Computed properties of Y2CuAgSe4 (C2/m)

Y2CuAgSe4 was built from YCuSe2 (P2/m) by replacing 50% of the Cu by Ag in an ordered pattern, then rearranging the Ag and Cu atoms into a pattern of space group C2/m.

How was it computed?
VASP relaxed the cell in HSE06, with PBE PAW potentials (Cu, Se, Y_sv, Ag), a 500 eV cutoff, Gaussian smearing of 0.02 eV, 25% exact exchange screened at 0.2 1/Å, and energies, forces and stresses corrected to twice the k-points along each axis by r2SCAN's change. A copy was also relaxed with r2SCAN (VASP) and the machine-learned potential MACE-MPA-0.

Computing times, on virtual CPUs of a shared Intel Xeon server
Method | k-points | One run
HSE06 (VASP) | 2×2×2 | not given
r2SCAN (VASP) | 4×4×4 | not given
mBJ (VASP) | 4×4×4 | not given
TASK (GPAW) | 4×4×4 | 11 min on 8 CPUs
B3PW91 (VASP) | 2×2×2 | not given
MACE-MPA-0 | n/a | under 1 s on 1 CPU
One run is the wall time to compute the 16-atom cell from scratch, at fixed geometry with those k-points, plus any analysis of its bands, orbitals and charges, which differs between methods. Semilocal runs correct the energies, forces and stresses of HSE06 (VASP) for a coarse k-mesh, and a single run's time leaves them out.

The HSE06 k-mesh is coarse, which can put its gap about 0.05 eV off.

Where are the atoms?
{"space_group": "C2/m (No. 12)", "abc_angstrom": [13.409, 8.292, 9.755], "angles": [90, 132.81, 90], "sites": [["Ag", "4i", 0.6036, 0, 0.321], ["Cu", "4i", 0.1036, 0, 0.3241], ["Se", "4i", 0.2928, 0, 0.3246], ["Se", "4i", 0.1923, 0, 0.6559], ["Se", "8j", 0.4495, 0.2605, 0.1614], ["Y", "4i", 0.7447, 0, 0.0003], ["Y", "4h", 0, 0.2537, 0.5]]}

What does the calculation predict?
Method | Band gap (eV) | Formation energy (eV/atom) | Volume per atom (Å³) | Bulk modulus (GPa)
HSE06 | 2.13 | −1.446 | 24.87 | n/a
r2SCAN | 1.42 | −1.417 | 24.64 | n/a
MACE-MPA-0 | n/a | −1.215 | 25.19 | 45

In HSE06 the gap is direct in this ordered cell; the valence edge is mainly Se p and Cu d; the conduction edge is mainly Y d. PBEsol in the program VASP disagrees on the band gap, giving 0.83 eV.

What is known of its stability?
At 0 K, MACE-MPA-0 finds no imaginary vibration at the zone centre. In HSE06 another ordering, of space group Pm, lies 3 meV/atom lower.